Computed properties of LaY3Ag2 (P4/mmm)

The starting structure is a calculated one from the Alexandria database (agm003436480).

The geometry is from r2SCAN (our DFT code, 500 eV cutoff) under symmetry constraints. Values from PBEsol (our DFT code) follow a separate relaxation.

Computing times, on virtual CPUs of a shared AMD EPYC server
Method | k-points | One run
r2SCAN (our DFT code) | 11×11×3 | 45 s on 1 CPU
PBEsol (our DFT code) | 11×11×3 | 34 s on 1 CPU
rSCAN (VASP) | 11×11×3 | not given
HSE06 (our DFT code) | 9×9×3 | 42 s on 6 CPUs
HSEsol (our DFT code) | 9×9×3 | 41 s on 6 CPUs
One run is the wall time to compute the 6-atom cell from scratch, at fixed geometry with those k-points, plus any analysis of its bands, orbitals and charges, which differs between methods.

The plasma energy is the unscreened one, from the bands' slopes on the Fermi surface, which was sampled on a fine grid of its own, and not on the k-mesh. It is not the plasmon's energy, which is shifted by transitions between bands. Among metals that have been measured, Drude fits to optical data mostly come within 10% of such values for simple and noble metals. They are up to about 40% lower for transition metals and their compounds, and lower still for strongly correlated ones. The mean over directions is a root mean square, and can be far from the value in any one direction: here the values in the basal plane and along c differ by a factor of up to 1.5. The product ρλ of resistivity and mean free path follows from the Fermi surface alone, which was sampled on a fine grid of its own, and not on the k-mesh. It assumes one mean free path λ for all electrons, and gives neither ρ nor λ by itself. The smaller it is, the less resistivity a thin film's or wire's surfaces add. As a guide to real films it is rough: among metals that have been measured, fits to resistivity against thickness match it for some, and are larger for most, at times tenfold. The mean over directions is a harmonic one, and can be far from the value in any one direction: here the values in the basal plane and along c differ by a factor of up to 2.3.

data_LaY3Ag2
_symmetry_space_group_name_H-M 'P4/mmm'
_symmetry_Int_Tables_number 123
_cell_length_a 3.625
_cell_length_b 3.625
_cell_length_c 12.693
_cell_angle_alpha 90
_cell_angle_beta 90
_cell_angle_gamma 90
loop_
_atom_site_label
_atom_site_fract_x
_atom_site_fract_y
_atom_site_fract_z
Y1 0.5 0.5 0.5
Y2 0.5 0.5 0.2161
Ag1 0 0 0.3551
La1 0 0 0

Property | r2SCAN | PBEsol
Formation energy (eV/atom) | −0.209 | −0.212
Volume per atom (Å³) | 27.80 | 26.31
Drude plasma energy (mean over directions), in eV | 3.64 | 3.63
Resistivity times mean free path, ρλ (mean over directions), in 10⁻¹⁶ Ω m² | 14.3 | 14.1

It has no band gap in r2SCAN. It has none in HSE06 or HSEsol either.

At 0 K, PBEsol finds an imaginary vibration in a supercell of 192 atoms, which may only come from too few k-points, though PBEsol in the program VASP finds no imaginary vibration at the zone centre.